Relaxed structures: Ti3Ta4SiC4

In Ti3Ta4SiC4, one Ta atom in 16 (site 1 of 4) was replaced by Nb, Mo or Hf. All runs used one cell of 48 atoms, in which the atoms and the lattice relaxed.

Ti3Ta4SiC4 (P3m1), relaxed in r2SCAN:
{"group": "P3m1", "cell": {"a": 3.083, "c": 18.756}, "sites": [["C", "1b", "1/3", "2/3", 0.5587], ["C", "1b", "1/3", "2/3", 0.9433], ["C", "1c", "2/3", "1/3", 0.0791], ["C", "1c", "2/3", "1/3", 0.4176], ["Si", "1a", 0, 0, 0.2518], ["Ta", "1a", 0, 0, 0.4878], ["Ta", "1a", 0, 0, 0.7491], ["Ta", "1b", "1/3", "2/3", 0.1446], ["Ta", "1c", "2/3", "1/3", 0.8786], ["Ti", "1a", 0, 0, 0.0122], ["Ti", "1b", "1/3", "2/3", 0.3568], ["Ti", "1c", "2/3", "1/3", 0.6204]]}

Ti3Ta4SiC4 (P3m1), relaxed in PBEsol:
{"group": "P3m1", "cell": {"a": 3.062, "c": 18.657}, "sites": [["C", "1b", "1/3", "2/3", 0.0568], ["C", "1b", "1/3", "2/3", 0.4404], ["C", "1c", "2/3", "1/3", 0.5822], ["C", "1c", "2/3", "1/3", 0.9217], ["Si", "1a", 0, 0, 0.7479], ["Ta", "1a", 0, 0, 0.2512], ["Ta", "1a", 0, 0, 0.5118], ["Ta", "1b", "1/3", "2/3", 0.856], ["Ta", "1c", "2/3", "1/3", 0.1218], ["Ti", "1a", 0, 0, 0.9883], ["Ti", "1b", "1/3", "2/3", 0.6426], ["Ti", "1c", "2/3", "1/3", 0.3793]]}

Nb substituting for Ta (site 1 of 4) in Ti3Ta4SiC4 (P3m1), 1 in 16, relaxed in r2SCAN:
{"group": "P3m1", "cell": {"a": 6.168, "c": 18.757}, "sites": [["C", "1b", "1/3", "2/3", 0.5825], ["C", "1b", "1/3", "2/3", 0.9208], ["C", "1c", "2/3", "1/3", 0.0566], ["C", "1c", "2/3", "1/3", 0.4416], ["C", "3d", 0.1666, 0.3331, 0.4413], ["C", "3d", 0.1666, 0.3332, 0.0566], ["C", "3d", 0.3334, 0.1667, 0.5825], ["C", "3d", 0.3334, 0.1667, 0.9208], ["Nb", "1a", 0, 0, 0.2518], ["Si", "1a", 0, 0, 0.7482], ["Si", "3d", 0, 0.5, 0.7482], ["Ta", "1a", 0, 0, 0.5123], ["Ta", "1b", "1/3", "2/3", 0.1214], ["Ta", "1c", "2/3", "1/3", 0.8553], ["Ta", "3d", 0.0003, 0.5001, 0.5124], ["Ta", "3d", 0.1666, 0.3333, 0.8553], ["Ta", "3d", 0.3337, 0.1669, 0.1212], ["Ta", "3d", 0.501, 0.002, 0.2505], ["Ti", "1a", 0, 0, 0.9877], ["Ti", "1b", "1/3", "2/3", 0.3794], ["Ti", "1c", "2/3", "1/3", 0.6432], ["Ti", "3d", 0.0001, 0.5001, 0.9877], ["Ti", "3d", 0.1667, 0.3333, 0.6433], ["Ti", "3d", 0.3345, 0.1673, 0.3799]]}

Nb substituting for Ta (site 1 of 4) in Ti3Ta4SiC4 (P3m1), 1 in 16, relaxed in PBEsol:
{"group": "P3m1", "cell": {"a": 6.125, "c": 18.656}, "sites": [["C", "1b", "1/3", "2/3", 0.5822], ["C", "1b", "1/3", "2/3", 0.9217], ["C", "1c", "2/3", "1/3", 0.0567], ["C", "1c", "2/3", "1/3", 0.4406], ["C", "3d", 0.1666, 0.3331, 0.4404], ["C", "3d", 0.1666, 0.3331, 0.0568], ["C", "3d", 0.3334, 0.1667, 0.5822], ["C", "3d", 0.3334, 0.1667, 0.9217], ["Nb", "1a", 0, 0, 0.2517], ["Si", "1a", 0, 0, 0.7479], ["Si", "3d", 0, 0.5, 0.7479], ["Ta", "1a", 0, 0, 0.5118], ["Ta", "1b", "1/3", "2/3", 0.1219], ["Ta", "1c", "2/3", "1/3", 0.856], ["Ta", "3d", 0.0002, 0.5001, 0.5118], ["Ta", "3d", 0.1667, 0.3333, 0.856], ["Ta", "3d", 0.3337, 0.1669, 0.1216], ["Ta", "3d", 0.5001, 0.0002, 0.2509], ["Ti", "1a", 0, 0, 0.9882], ["Ti", "1b", "1/3", "2/3", 0.3791], ["Ti", "1c", "2/3", "1/3", 0.6426], ["Ti", "3d", 0.0001, 0.5001, 0.9882], ["Ti", "3d", 0.1667, 0.3333, 0.6427], ["Ti", "3d", 0.3343, 0.1671, 0.3796]]}

Mo substituting for Ta (site 1 of 4) in Ti3Ta4SiC4 (P3m1), 1 in 16, relaxed in r2SCAN:
{"group": "P3m1", "cell": {"a": 6.159, "c": 18.717}, "sites": [["C", "1b", "1/3", "2/3", 0.5818], ["C", "1b", "1/3", "2/3", 0.9213], ["C", "1c", "2/3", "1/3", 0.0579], ["C", "1c", "2/3", "1/3", 0.4404], ["C", "3d", 0.1659, 0.3318, 0.0575], ["C", "3d", 0.1663, 0.3327, 0.4404], ["C", "3d", 0.3335, 0.1667, 0.5819], ["C", "3d", 0.3336, 0.1668, 0.9214], ["Mo", "1a", 0, 0, 0.2551], ["Si", "1a", 0, 0, 0.7482], ["Si", "3d", 0.5, 0, 0.7482], ["Ta", "1a", 0, 0, 0.5115], ["Ta", "1b", "1/3", "2/3", 0.1213], ["Ta", "1c", "2/3", "1/3", 0.8555], ["Ta", "3d", 0.0092, 0.5046, 0.2498], ["Ta", "3d", 0.1666, 0.3333, 0.8556], ["Ta", "3d", 0.3328, 0.1664, 0.123], ["Ta", "3d", 0.5001, 0.0002, 0.5115], ["Ti", "1a", 0, 0, 0.9886], ["Ti", "1b", "1/3", "2/3", 0.3787], ["Ti", "1c", "2/3", "1/3", 0.6428], ["Ti", "3d", 0.1667, 0.3333, 0.6429], ["Ti", "3d", 0.3335, 0.1667, 0.3781], ["Ti", "3d", 0.5003, 0.0006, 0.9885]]}

Mo substituting for Ta (site 1 of 4) in Ti3Ta4SiC4 (P3m1), 1 in 16, relaxed in PBEsol:
{"group": "P3m1", "cell": {"a": 6.116, "c": 18.617}, "sites": [["C", "1b", "1/3", "2/3", 0.5815], ["C", "1b", "1/3", "2/3", 0.9223], ["C", "1c", "2/3", "1/3", 0.0581], ["C", "1c", "2/3", "1/3", 0.4392], ["C", "3d", 0.166, 0.3321, 0.0578], ["C", "3d", 0.1664, 0.3328, 0.4394], ["C", "3d", 0.3334, 0.1667, 0.5816], ["C", "3d", 0.3335, 0.1667, 0.9224], ["Mo", "1a", 0, 0, 0.2531], ["Si", "1a", 0, 0, 0.7479], ["Si", "3d", 0.5, 0, 0.7479], ["Ta", "1a", 0, 0, 0.5109], ["Ta", "1b", "1/3", "2/3", 0.1223], ["Ta", "1c", "2/3", "1/3", 0.8563], ["Ta", "3d", 0.0084, 0.5042, 0.2507], ["Ta", "3d", 0.1667, 0.3333, 0.8564], ["Ta", "3d", 0.333, 0.1665, 0.1234], ["Ta", "3d", 0.5001, 0.0002, 0.5109], ["Ti", "1a", 0, 0, 0.9891], ["Ti", "1b", "1/3", "2/3", 0.3783], ["Ti", "1c", "2/3", "1/3", 0.6421], ["Ti", "3d", 0.1667, 0.3334, 0.6422], ["Ti", "3d", 0.3331, 0.1665, 0.3777], ["Ti", "3d", 0.5002, 0.0004, 0.9891]]}

Hf substituting for Ta (site 1 of 4) in Ti3Ta4SiC4 (P3m1), 1 in 16, relaxed in r2SCAN:
{"group": "P3m1", "cell": {"a": 6.193, "c": 18.762}, "sites": [["C", "1b", "1/3", "2/3", 0.5835], ["C", "1b", "1/3", "2/3", 0.9198], ["C", "1c", "2/3", "1/3", 0.0552], ["C", "1c", "2/3", "1/3", 0.4431], ["C", "3d", 0.1671, 0.3342, 0.4424], ["C", "3d", 0.168, 0.336, 0.0555], ["C", "3d", 0.3331, 0.1665, 0.9199], ["C", "3d", 0.3333, 0.1667, 0.5833], ["Hf", "1a", 0, 0, 0.2523], ["Si", "1a", 0, 0, 0.7484], ["Si", "3d", 0.0004, 0.5002, 0.7484], ["Ta", "1a", 0, 0, 0.5135], ["Ta", "1b", "1/3", "2/3", 0.1215], ["Ta", "1c", "2/3", "1/3", 0.855], ["Ta", "3d", 0.001, 0.5005, 0.5132], ["Ta", "3d", 0.1667, 0.3334, 0.8548], ["Ta", "3d", 0.3336, 0.1668, 0.1189], ["Ta", "3d", 0.5161, 0.0322, 0.2499], ["Ti", "1a", 0, 0, 0.9864], ["Ti", "1b", "1/3", "2/3", 0.3799], ["Ti", "1c", "2/3", "1/3", 0.6437], ["Ti", "3d", 0.0015, 0.5007, 0.9869], ["Ti", "3d", 0.1667, 0.3334, 0.6438], ["Ti", "3d", 0.3348, 0.1674, 0.3823]]}

Hf substituting for Ta (site 1 of 4) in Ti3Ta4SiC4 (P3m1), 1 in 16, relaxed in PBEsol:
{"group": "P3m1", "cell": {"a": 6.147, "c": 18.664}, "sites": [["C", "1b", "1/3", "2/3", 0.5831], ["C", "1b", "1/3", "2/3", 0.9208], ["C", "1c", "2/3", "1/3", 0.0555], ["C", "1c", "2/3", "1/3", 0.4421], ["C", "3d", 0.167, 0.3341, 0.4414], ["C", "3d", 0.1678, 0.3355, 0.0557], ["C", "3d", 0.3332, 0.1666, 0.9209], ["C", "3d", 0.3334, 0.1667, 0.5829], ["Hf", "1a", 0, 0, 0.2525], ["Si", "1a", 0, 0, 0.748], ["Si", "3d", 0.0004, 0.5002, 0.748], ["Ta", "1a", 0, 0, 0.5128], ["Ta", "1b", "1/3", "2/3", 0.1215], ["Ta", "1c", "2/3", "1/3", 0.8557], ["Ta", "3d", 0.0007, 0.5004, 0.5126], ["Ta", "3d", 0.1667, 0.3333, 0.8556], ["Ta", "3d", 0.3334, 0.1667, 0.1195], ["Ta", "3d", 0.5144, 0.0287, 0.2504], ["Ti", "1a", 0, 0, 0.9872], ["Ti", "1b", "1/3", "2/3", 0.38], ["Ti", "1c", "2/3", "1/3", 0.643], ["Ti", "3d", 0.0011, 0.5005, 0.9875], ["Ti", "3d", 0.1667, 0.3333, 0.6431], ["Ti", "3d", 0.335, 0.1675, 0.3816]]}
